Relaxed structures: ULa2O6

Films of ULa2O6 with (11-20) faces were cut to different thicknesses. Each has the bulk's composition, and bare surfaces. The in-plane lattice was held at the bulk's, and all atoms relaxed.

ULa2O6 (P-3m1), relaxed in HSE06:
{"group": "P-3m1", "cell": {"a": 3.921, "c": 9.689}, "sites": [["La", "2d", "1/3", "2/3", 0.6602], ["O", "2c", 0, 0, 0.2033], ["O", "2d", "1/3", "2/3", 0.0386], ["O", "2d", "1/3", "2/3", 0.4103], ["U", "1a", 0, 0, 0]]}

ULa2O6 (P-3m1), relaxed in BLYP:
{"group": "P-3m1", "cell": {"a": 3.994, "c": 9.992}, "sites": [["La", "2d", "1/3", "2/3", 0.6584], ["O", "2c", 0, 0, 0.2048], ["O", "2d", "1/3", "2/3", 0.0379], ["O", "2d", "1/3", "2/3", 0.4109], ["U", "1a", 0, 0, 0]]}

ULa2O6 (P-3m1), relaxed in r2SCAN+rVV10:
{"group": "P-3m1", "cell": {"a": 3.926, "c": 9.672}, "sites": [["La", "2d", "1/3", "2/3", 0.6605], ["O", "2c", 0, 0, 0.2059], ["O", "2d", "1/3", "2/3", 0.0423], ["O", "2d", "1/3", "2/3", 0.4104], ["U", "1a", 0, 0, 0]]}

The (11-20) surface of ULa2O6 (P-3m1), 3.9 Å film, relaxed in HSE06:
18
Lattice="9.6886 0 0 0 6.7915 0 0 0 14.9525" pbc="T T F"
O 0.257 1.42 6.284
O 9.432 5.372 6.284
O 5.646 1.114 6.527
O 4.042 5.678 6.527
La 3.366 1.164 6.603
La 6.323 5.628 6.603
O 1.944 3.386 6.872
O 7.744 3.405 6.872
U 0 3.396 7.105
U 0 0 7.847
O 7.744 0.009 8.08
O 1.944 6.782 8.08
La 6.323 2.232 8.35
La 3.366 4.56 8.35
O 4.042 2.282 8.426
O 5.646 4.509 8.426
O 9.432 1.976 8.668
O 0.257 4.815 8.668

The (11-20) surface of ULa2O6 (P-3m1), 3.9 Å film, relaxed in PBEsol:
18
Lattice="9.6623 0 0 0 6.7637 0 0 0 14.9525" pbc="T T F"
O 0.296 1.388 6.303
O 9.366 5.375 6.303
O 5.631 1.105 6.53
O 4.031 5.658 6.53
La 3.348 1.157 6.614
La 6.314 5.607 6.614
O 1.974 3.378 6.822
O 7.688 3.385 6.822
U 0 3.382 7.061
U 0 0 7.892
O 7.688 0.003 8.13
O 1.974 6.76 8.13
La 6.314 2.225 8.338
La 3.348 4.539 8.338
O 4.031 2.277 8.422
O 5.631 4.487 8.422
O 9.366 1.993 8.65
O 0.296 4.77 8.65

The (11-20) surface of ULa2O6 (P-3m1), 3.9 Å film, relaxed in r2SCAN:
18
Lattice="9.7311 0 0 0 6.818 0 0 0 14.9525" pbc="T T F"
O 0.297 1.404 6.294
O 9.434 5.414 6.294
O 5.674 1.116 6.527
O 4.057 5.702 6.527
La 3.373 1.168 6.604
La 6.358 5.65 6.604
O 1.97 3.41 6.827
O 7.762 3.408 6.827
U 0 3.409 7.068
U 0 0 7.885
O 1.97 0.001 8.125
O 7.762 -0.001 8.125
La 6.358 2.241 8.348
La 3.373 4.577 8.348
O 4.057 2.293 8.426
O 5.674 4.525 8.426
O 9.434 2.005 8.659
O 0.297 4.813 8.659

The (11-20) surface of ULa2O6 (P-3m1), 3.9 Å film, relaxed in BLYP:
18
Lattice="9.9911 0 0 0 6.9184 0 0 0 14.9525" pbc="T T F"
O 0.202 1.463 6.249
O 9.79 5.455 6.249
O 5.802 1.141 6.503
O 4.189 5.778 6.503
La 3.484 1.174 6.614
La 6.507 5.745 6.614
O 2.017 3.416 6.887
O 7.974 3.502 6.887
U 0 3.459 7.114
U 0 0 7.838
O 7.974 0.043 8.065
O 2.017 6.876 8.065
La 6.507 2.286 8.339
La 3.484 4.633 8.339
O 4.189 2.318 8.449
O 5.802 4.6 8.449
O 9.79 1.996 8.704
O 0.202 4.922 8.704

The (11-20) surface of ULa2O6 (P-3m1), 3.9 Å film, relaxed in r2SCAN+rVV10:
18
Lattice="9.6705 0 0 0 6.8017 0 0 0 14.9525" pbc="T T F"
O 0.326 1.387 6.305
O 9.345 5.415 6.305
O 5.647 1.112 6.527
O 4.023 5.689 6.527
La 3.344 1.167 6.6
La 6.327 5.635 6.6
O 1.964 3.415 6.797
O 7.707 3.386 6.797
U 0 3.401 7.045
U 0 0 7.907
O 1.964 0.014 8.156
O 7.707 6.787 8.156
La 6.327 2.234 8.352
O 4.023 2.288 8.425
O 5.647 4.513 8.425
La 3.344 4.568 8.352
O 9.345 2.014 8.648
O 0.326 4.787 8.648

The (11-20) surface of ULa2O6 (P-3m1), 5.9 Å film, relaxed in HSE06:
27
Lattice="9.6886 0 0 0 6.7915 0 0 0 16.905" pbc="T T F"
O 1.604 2.883 5.772
O 8.085 3.909 5.772
O 5.679 1.088 6.545
O 4.01 5.703 6.545
La 3.372 1.113 6.574
La 6.317 5.678 6.574
U 0 3.396 6.693
O 9.202 1.304 6.982
O 0.486 5.487 6.982
U 0 0 8.453
O 2.141 0.266 8.453
La 6.423 2.143 8.453
O 3.996 2.3 8.453
O 1.227 3.152 8.453
O 8.461 3.639 8.453
O 5.692 4.492 8.453
La 3.266 4.648 8.453
O 7.548 6.525 8.453
O 9.202 1.304 9.923
O 0.486 5.487 9.923
U 0 3.396 10.212
La 3.372 1.113 10.331
La 6.317 5.678 10.331
O 5.679 1.088 10.36
O 4.01 5.703 10.36
O 1.604 2.883 11.134
O 8.085 3.909 11.134

The (11-20) surface of ULa2O6 (P-3m1), 5.9 Å film, relaxed in PBEsol:
27
Lattice="9.6623 0 0 0 6.7637 0 0 0 16.905" pbc="T T F"
O 1.633 2.814 5.776
O 8.03 3.95 5.776
La 3.368 1.123 6.578
O 5.674 1.08 6.561
La 6.294 5.641 6.578
O 3.988 5.683 6.561
U 0 3.382 6.689
O 9.123 1.317 6.969
O 0.54 5.447 6.969
U 0 0 8.453
O 2.125 0.275 8.453
La 6.425 2.134 8.453
O 3.993 2.295 8.453
O 1.223 3.094 8.453
O 8.439 3.67 8.453
O 5.669 4.469 8.453
La 3.237 4.629 8.453
O 7.537 6.488 8.453
O 9.123 1.317 9.936
O 0.54 5.447 9.936
U 0 3.382 10.216
La 3.368 1.123 10.327
O 5.674 1.08 10.344
La 6.294 5.641 10.327
O 3.988 5.683 10.344
O 1.633 2.814 11.129
O 8.03 3.95 11.129

The (11-20) surface of ULa2O6 (P-3m1), 5.9 Å film, relaxed in r2SCAN:
27
Lattice="9.7311 0 0 0 6.818 0 0 0 16.905" pbc="T T F"
O 1.637 2.866 5.771
O 8.094 3.952 5.771
O 5.713 1.089 6.547
O 4.018 5.729 6.547
La 3.391 1.128 6.565
La 6.34 5.69 6.565
U 0 3.409 6.68
O 9.206 1.325 6.966
O 0.525 5.493 6.966
U 0 0 8.453
O 2.131 0.275 8.453
La 6.473 2.155 8.453
O 4.015 2.31 8.453
O 1.229 3.129 8.453
O 8.502 3.689 8.453
O 5.716 4.508 8.453
La 3.258 4.663 8.453
O 7.6 6.543 8.453
O 9.206 1.325 9.94
O 0.525 5.493 9.94
U 0 3.409 10.226
La 3.391 1.128 10.34
La 6.34 5.69 10.34
O 5.713 1.089 10.358
O 4.018 5.729 10.358
O 1.637 2.866 11.134
O 8.094 3.952 11.134

The (11-20) surface of ULa2O6 (P-3m1), 5.9 Å film, relaxed in BLYP:
27
Lattice="9.9911 0 0 0 6.9184 0 0 0 16.905" pbc="T T F"
O 1.676 2.901 5.731
O 8.315 4.018 5.731
La 3.478 1.126 6.541
O 5.842 1.108 6.526
O 4.149 5.81 6.526
La 6.513 5.793 6.541
U 0 3.459 6.649
O 9.532 1.336 6.927
O 0.459 5.582 6.927
U 0 0 8.453
O 2.189 0.252 8.453
La 6.599 2.201 8.453
O 4.098 2.343 8.453
O 1.266 3.28 8.453
O 8.725 3.639 8.453
O 5.893 4.575 8.453
La 3.392 4.717 8.453
O 7.802 6.666 8.453
O 9.532 1.336 9.978
O 0.459 5.582 9.978
U 0 3.459 10.256
La 3.478 1.126 10.364
O 5.842 1.108 10.379
O 4.149 5.81 10.379
La 6.513 5.793 10.364
O 1.676 2.901 11.174
O 8.315 4.018 11.174

The (11-20) surface of ULa2O6 (P-3m1), 5.9 Å film, relaxed in r2SCAN+rVV10:
27
Lattice="9.6705 0 0 0 6.8017 0 0 0 16.905" pbc="T T F"
O 1.634 2.857 5.768
O 8.036 3.945 5.768
O 5.687 1.089 6.546
O 3.984 5.713 6.546
La 3.37 1.132 6.562
La 6.301 5.67 6.562
U 0 3.401 6.68
O 9.125 1.326 6.968
O 0.545 5.475 6.968
U 0 0 8.453
O 2.113 0.281 8.453
La 6.444 2.149 8.453
O 3.994 2.305 8.453
O 1.222 3.094 8.453
O 8.448 3.708 8.453
O 5.677 4.497 8.453
La 3.226 4.653 8.453
O 7.557 6.52 8.453
O 9.125 1.326 9.938
O 0.545 5.475 9.938
U 0 3.401 10.225
La 3.37 1.132 10.343
La 6.301 5.67 10.343
O 5.687 1.089 10.36
O 3.984 5.713 10.36
O 1.634 2.857 11.137
O 8.036 3.945 11.137

The (11-20) surface of ULa2O6 (P-3m1), 7.8 Å film, relaxed in HSE06:
36
Lattice="9.6886 0 0 0 6.7915 0 0 0 18.8576" pbc="T T F"
O 1.908 3.227 6.45
O 7.781 3.564 6.45
O 5.623 1.118 6.509
O 4.066 5.674 6.509
La 3.357 1.079 6.566
O 9.393 1.337 6.639
O 0.295 5.454 6.639
La 6.332 5.712 6.566
U 0 3.396 6.822
O 2.021 0.035 8.28
O 7.667 6.757 8.28
U 0 0 8.363
La 6.394 2.257 8.37
La 3.294 4.534 8.37
O 3.97 2.248 8.451
O 5.719 4.544 8.451
O 0.638 2.361 8.677
O 9.05 4.431 8.677
O 9.05 1.035 10.181
O 0.638 5.757 10.181
O 5.719 1.148 10.406
O 3.97 5.644 10.406
La 3.294 1.139 10.488
U 0 3.396 10.494
La 6.394 5.653 10.488
O 2.021 3.43 10.578
O 7.667 3.361 10.578
U 0 0 12.036
O 0.295 2.058 12.219
O 9.393 4.733 12.219
O 4.066 2.278 12.349
La 6.332 2.316 12.291
La 3.357 4.475 12.291
O 5.623 4.514 12.349
O 7.781 0.169 12.408
O 1.908 6.623 12.408

The (11-20) surface of ULa2O6 (P-3m1), 7.8 Å film, relaxed in PBEsol:
36
Lattice="9.6623 0 0 0 6.7637 0 0 0 18.8576" pbc="T T F"
O 5.607 1.114 6.519
O 1.937 3.207 6.474
O 7.725 3.557 6.474
O 4.055 5.649 6.519
La 3.349 1.074 6.582
O 9.346 1.302 6.617
O 0.316 5.462 6.617
La 6.313 5.69 6.582
U 0 3.382 6.827
U 0 0 8.338
O 2.055 0.025 8.314
O 7.607 6.739 8.314
La 6.375 2.25 8.377
La 3.287 4.514 8.377
O 3.965 2.236 8.456
O 5.697 4.527 8.456
O 0.598 2.319 8.643
O 9.064 4.445 8.643
O 9.064 1.063 10.215
O 0.598 5.701 10.215
O 5.697 1.146 10.402
O 3.965 5.618 10.402
La 3.287 1.132 10.48
U 0 3.382 10.519
O 2.055 3.406 10.544
O 7.607 3.357 10.544
La 6.375 5.632 10.48
U 0 0 12.031
O 0.316 2.08 12.24
O 9.346 4.683 12.24
O 4.055 2.267 12.339
La 6.313 2.308 12.276
La 3.349 4.456 12.276
O 5.607 4.496 12.339
O 7.725 0.175 12.383
O 1.937 6.589 12.383

The (11-20) surface of ULa2O6 (P-3m1), 7.8 Å film, relaxed in r2SCAN:
36
Lattice="9.7311 0 0 0 6.818 0 0 0 18.8576" pbc="T T F"
O 1.929 3.231 6.435
O 7.802 3.587 6.435
O 5.648 1.124 6.499
O 4.083 5.694 6.499
La 3.372 1.082 6.557
O 9.408 1.324 6.619
O 0.323 5.494 6.619
La 6.359 5.736 6.557
U 0 3.409 6.809
U 0 0 8.346
O 2.053 0.033 8.296
O 7.678 6.785 8.296
O 3.989 2.256 8.448
La 6.427 2.268 8.37
La 3.304 4.55 8.37
O 5.742 4.562 8.448
O 0.628 2.356 8.652
O 9.103 4.462 8.652
O 9.103 1.053 10.206
O 0.628 5.765 10.206
O 5.742 1.153 10.41
O 3.989 5.665 10.41
La 3.304 1.141 10.487
U 0 3.409 10.512
La 6.427 5.677 10.487
O 2.053 3.442 10.561
O 7.678 3.376 10.561
U 0 0 12.048
O 0.323 2.085 12.238
O 9.408 4.733 12.238
La 6.359 2.327 12.3
La 3.372 4.491 12.3
O 7.802 0.178 12.422
O 4.083 2.285 12.358
O 5.648 4.533 12.358
O 1.929 6.64 12.422

The (11-20) surface of ULa2O6 (P-3m1), 7.8 Å film, relaxed in BLYP:
36
Lattice="9.9911 0 0 0 6.9184 0 0 0 18.8576" pbc="T T F"
O 1.993 3.288 6.439
O 7.999 3.631 6.439
La 3.467 1.1 6.533
O 5.78 1.137 6.466
O 9.71 1.343 6.522
O 0.282 5.576 6.522
O 4.211 5.781 6.466
La 6.524 5.819 6.533
U 0 3.459 6.776
U 0 0 8.286
O 2.087 0.002 8.258
La 6.57 2.304 8.329
La 3.421 4.614 8.329
O 7.904 6.916 8.258
O 4.092 2.287 8.439
O 5.899 4.631 8.439
O 0.577 2.37 8.62
O 9.414 4.548 8.62
O 9.414 1.089 10.238
O 0.577 5.83 10.238
O 5.899 1.172 10.419
O 4.092 5.746 10.419
La 3.421 1.155 10.528
La 6.57 5.763 10.528
U 0 3.459 10.572
O 2.087 3.461 10.6
O 7.904 3.457 10.6
U 0 0 12.081
O 0.282 2.116 12.335
La 6.524 2.36 12.325
La 3.467 4.559 12.325
O 9.71 4.802 12.335
O 7.999 0.171 12.419
O 4.211 2.322 12.392
O 5.78 4.596 12.392
O 1.993 6.747 12.419

The (11-20) surface of ULa2O6 (P-3m1), 7.8 Å film, relaxed in r2SCAN+rVV10:
36
Lattice="9.6705 0 0 0 6.8017 0 0 0 18.8576" pbc="T T F"
O 1.926 3.223 6.432
O 7.744 3.578 6.432
O 5.619 1.125 6.497
O 4.052 5.677 6.497
La 3.348 1.08 6.555
O 9.343 1.319 6.621
O 0.328 5.483 6.621
La 6.323 5.721 6.555
U 0 3.401 6.807
O 2.047 0.032 8.305
O 7.624 6.769 8.305
U 0 0 8.351
O 3.963 2.248 8.449
La 6.393 2.265 8.375
La 3.278 4.537 8.375
O 5.708 4.553 8.449
O 0.631 2.347 8.649
O 9.039 4.455 8.649
O 9.039 1.054 10.209
O 0.631 5.748 10.209
O 5.708 1.153 10.409
O 3.963 5.649 10.409
La 3.278 1.136 10.483
U 0 3.401 10.506
La 6.393 5.666 10.483
O 2.047 3.433 10.552
O 7.624 3.369 10.552
U 0 0 12.051
O 0.328 2.082 12.237
O 9.343 4.72 12.237
La 6.323 2.321 12.303
La 3.348 4.481 12.303
O 7.744 0.178 12.426
O 4.052 2.276 12.36
O 5.619 4.526 12.36
O 1.926 6.624 12.426
